Crystal record: Pd2Au7CuSn6 (Pm)

The starting structure is that of AuSn (P6_3/mmc), with 1/8 of the Au replaced by Cu and 1/4 of the Sn replaced by Pd in one ordered arrangement.

We optimised the atoms and lattice with plane-wave r2SCAN in our DFT code, keeping the symmetry. For comparison we relaxed it with PBEsol (our DFT code) and the hybrid HSE06 (our DFT code).

Computing times, on virtual CPUs of a shared AMD EPYC server
Method | k-points | One run
r2SCAN (our DFT code) | 4×7×3 | 2 min on 2 CPUs
r2SCAN (GPAW) | 4×7×3 | not given
PBEsol (our DFT code) | 4×7×3 | 2.4 min on 1 CPU
r2SCAN+D3(BJ) (our DFT code) | 4×7×3 | 1.8 min on 1 CPU
HSE06 (our DFT code) | 4×7×3 | 1.8 min on 8 CPUs
One run is the wall time to compute the 16-atom cell from scratch, at fixed geometry with those k-points, plus any analysis of its bands, orbitals and charges, which differs between methods.

HSE06 tends to make a metal's bands too wide and its moments too large, so a GGA is often nearer to measurement. The density of states is a broadened average over interpolated bands, and can be 20% or more from the value at the Fermi level itself.

The crystal is monoclinic, Pm (No. 6), with a = 8.069 Å, b = 4.272 Å, c = 9.472 Å, β = 101.8°. Its sites are Cu 1b (0.399, 1/2, 0.973); Pd 1b (0.093, 1/2, 0.067), 1a (0.401, 0, 0.445); Sn 1b (0.181, 1/2, 0.369), 1a (0.312, 0, 0.143), 1a (0.738, 0, 0.413), 1b (0.746, 1/2, 0.062), 1a (0.550, 0, 0.760), 1b (0.963, 1/2, 0.731); Au 1a (0.949, 0, 0.225), 1a (0.876, 0, 0.914), 1a (0.213, 0, 0.849), 1a (0.080, 0, 0.545), 1b (0.536, 1/2, 0.256), 1b (0.327, 1/2, 0.680), 1b (0.635, 1/2, 0.568).

Property | Method and value
Formation energy (eV/atom) | r2SCAN gives −0.123, PBEsol gives −0.188, HSE06 gives −0.184
Bulk modulus (GPa) | PBEsol gives 96
Density of states within 0.4 eV of E_F (states/eV per atom) | r2SCAN gives 0.34, PBEsol gives 0.36, HSE06 gives 0.30
Shear modulus (GPa) | PBEsol gives 17

The machine-learned potential SevenNet-l3i5 has no result, as it relaxes the crystal to another structure.

At 0 K, PBEsol finds no imaginary vibration at the zone centre.